Crystal record: MgCaZnO3 (P3m1)

MgCaZnO3 was modelled from MgCdZnO3 (P3m1; itself made from ZnO by substitution) by replacing Cd by Ca.

PBEsol: plane-wave DFT (our DFT code), gave the structure
HSE03: hybrid DFT (our DFT code), at the PBEsol geometry
MACE-MPA-0: machine-learned potential, relaxed for itself
PBE: plane-wave DFT (VASP), at the PBEsol geometry

Computing times, on virtual CPUs of a shared Intel Xeon (Granite Rapids) server
Method | k-points | One run
PBEsol (our DFT code) | 13×13×5 | 27 s on 1 CPU
PBE (VASP) | 13×13×5 | not given
HSE03 (our DFT code) | 7×7×3 | 3 min on 1 CPU
MACE-MPA-0 | n/a | under 1 s on 1 CPU
One run is the wall time to compute the 6-atom cell from scratch, at fixed geometry with those k-points, plus any analysis of its bands, orbitals and charges, which differs between methods.

Band gap (eV): PBEsol gives 1.87, HSE03 gives 3.31, PBE gives 1.96
Formation energy (eV/atom): PBEsol gives −2.228, MACE-MPA-0 gives −2.326
Volume per atom (Å³): PBEsol gives 13.56, MACE-MPA-0 gives 14.25
Bulk modulus (GPa): PBEsol gives 106, MACE-MPA-0 gives 88
Harmonic-mean electron mass (m_e): PBE gives 0.307
Shear modulus (GPa): PBEsol gives 20, MACE-MPA-0 gives 26

In PBEsol the gap is direct.

At 0 K, PBEsol finds no imaginary vibration at the zone centre.

The crystal is trigonal (P3m1). Its primitive cell in JSON:
{"lattice_angstrom": [[3.3598, 0.0, 0.0], [-1.6799, 2.9097, 0.0], [0.0, 0.0, 8.3198]], "species": ["O", "O", "O", "Mg", "Zn", "Ca"], "fractional": [[0.6667, 0.3333, 0.9183], [0.3333, 0.6667, 0.6039], [0.0, 0.0, 0.2246], [0.6667, 0.3333, 0.6814], [0.0, 0.0, 0.9911], [0.3333, 0.6667, 0.3306]]}

Ca has 4 O at 2.13 to 2.27 Å; Mg has 4 O at 1.97 to 2.04 Å; Zn has 4 O at 1.94 to 2.03 Å.